Relaxed structures: Sr2RuO4

Films of Sr2RuO4 with (001) faces were cut to different thicknesses. Each has the bulk's composition, and bare surfaces. The in-plane lattice was held at the bulk's, and all atoms relaxed.

Sr2RuO4 (I4/mmm), relaxed in LDA (our DFT code):
{"group": "I4/mmm", "cell": {"a": 3.795, "c": 12.536}, "sites": [["O", "4c", 0, 0.5, 0], ["O", "4e", 0, 0, 0.1629], ["Ru", "2a", 0, 0, 0], ["Sr", "4e", 0, 0, 0.3526]]}

The (001) surface of Sr2RuO4 (I4/mmm), 6.3 Å film, relaxed in r2SCAN (our DFT code):
7
Lattice="3.852 0 0 0 3.852 0 0 0 17.132" pbc="T T F"
O 1.926 1.926 6.499
Sr 0 0 6.704
O 1.926 0 8.566
O 0 1.926 8.566
Ru 1.926 1.926 8.566
Sr 0 0 10.428
O 1.926 1.926 10.633

The (001) surface of Sr2RuO4 (I4/mmm), 6.3 Å film, relaxed in PBEsol (VASP):
7
Lattice="3.8332 0 0 0 3.8332 0 0 0 17.132" pbc="T T F"
O 1.917 1.917 6.503
Sr 0 0 6.709
O 1.917 0 8.566
O 0 1.917 8.566
Ru 1.917 1.917 8.566
Sr 0 0 10.423
O 1.917 1.917 10.629

The (001) surface of Sr2RuO4 (I4/mmm), 6.3 Å film, relaxed in LDA (our DFT code):
7
Lattice="3.7948 0 0 0 3.7948 0 0 0 17.132" pbc="T T F"
O 1.897 1.897 6.529
Sr 0 0 6.735
O 1.897 0 8.566
O 0 1.897 8.566
Ru 1.897 1.897 8.566
Sr 0 0 10.397
O 1.897 1.897 10.603

The (001) surface of Sr2RuO4 (I4/mmm), 12.7 Å film, relaxed in r2SCAN (our DFT code):
14
Lattice="3.852 0 0 0 3.852 0 0 0 23.4782" pbc="T T F"
O 1.926 1.926 6.472
Sr 0 0 6.683
O 1.926 0 8.522
O 0 1.926 8.522
Ru 1.926 1.926 8.525
Sr 0 0 10.428
O 1.926 1.926 10.615
O 0 0 12.863
Sr 1.926 1.926 13.05
Ru 0 0 14.953
O 1.926 0 14.956
O 0 1.926 14.956
Sr 1.926 1.926 16.795
O 0 0 17.006

The (001) surface of Sr2RuO4 (I4/mmm), 12.7 Å film, relaxed in PBEsol (VASP):
14
Lattice="3.8332 0 0 0 3.8332 0 0 0 23.4782" pbc="T T F"
O 1.917 1.917 6.492
Sr 0 0 6.705
O 1.917 0 8.537
O 0 1.917 8.537
Ru 1.917 1.917 8.54
Sr 0 0 10.438
O 1.917 1.917 10.623
O 0 0 12.855
Sr 1.917 1.917 13.04
Ru 0 0 14.938
O 1.917 0 14.941
O 0 1.917 14.941
Sr 1.917 1.917 16.773
O 0 0 16.986

The (001) surface of Sr2RuO4 (I4/mmm), 12.7 Å film, relaxed in LDA (our DFT code):
14
Lattice="3.7948 0 0 0 3.7948 0 0 0 23.4782" pbc="T T F"
O 1.897 1.897 6.567
Sr 0 0 6.778
O 1.897 0 8.587
O 0 1.897 8.587
Ru 1.897 1.897 8.591
Sr 0 0 10.457
O 1.897 1.897 10.648
O 0 0 12.83
Sr 1.897 1.897 13.021
Ru 0 0 14.888
O 1.897 0 14.892
O 0 1.897 14.892
Sr 1.897 1.897 16.7
O 0 0 16.912

The (001) surface of Sr2RuO4 (I4/mmm), 19.0 Å film, relaxed in r2SCAN (our DFT code):
21
Lattice="3.852 0 0 0 3.852 0 0 0 29.8244" pbc="T T F"
O 1.926 1.926 6.448
Sr 0 0 6.658
O 1.926 0 8.498
O 0 1.926 8.498
Ru 1.926 1.926 8.5
Sr 0 0 10.404
O 1.926 1.926 10.591
O 0 0 12.838
Sr 1.926 1.926 13.029
Ru 0 0 14.912
O 1.926 0 14.912
O 0 1.926 14.912
Sr 1.926 1.926 16.795
O 0 0 16.987
O 1.926 1.926 19.234
Sr 0 0 19.421
O 1.926 0 21.326
O 0 1.926 21.326
Ru 1.926 1.926 21.324
Sr 0 0 23.166
O 1.926 1.926 23.377

The (001) surface of Sr2RuO4 (I4/mmm), 19.0 Å film, relaxed in PBEsol (VASP):
21
Lattice="3.8332 0 0 0 3.8332 0 0 0 29.8244" pbc="T T F"
O 1.917 1.917 6.482
Sr 0 0 6.695
O 1.917 0 8.528
O 0 1.917 8.528
Ru 1.917 1.917 8.53
Sr 0 0 10.428
O 1.917 1.917 10.614
O 0 0 12.845
Sr 1.917 1.917 13.035
Ru 0 0 14.912
O 1.917 0 14.912
O 0 1.917 14.912
Sr 1.917 1.917 16.79
O 0 0 16.979
O 1.917 1.917 19.211
Sr 0 0 19.396
O 1.917 0 21.296
O 0 1.917 21.296
Ru 1.917 1.917 21.294
Sr 0 0 23.129
O 1.917 1.917 23.342

The (001) surface of Sr2RuO4 (I4/mmm), 19.0 Å film, relaxed in LDA (our DFT code):
21
Lattice="3.7948 0 0 0 3.7948 0 0 0 29.8244" pbc="T T F"
O 1.897 1.897 6.606
Sr 0 0 6.818
O 1.897 0 8.626
O 0 1.897 8.626
Ru 1.897 1.897 8.63
Sr 0 0 10.497
O 1.897 1.897 10.687
O 0 0 12.87
Sr 1.897 1.897 13.065
Ru 0 0 14.912
O 1.897 0 14.912
O 0 1.897 14.912
Sr 1.897 1.897 16.76
O 0 0 16.954
O 1.897 1.897 19.137
Sr 0 0 19.328
O 1.897 0 21.198
O 0 1.897 21.198
Ru 1.897 1.897 21.194
Sr 0 0 23.007
O 1.897 1.897 23.218
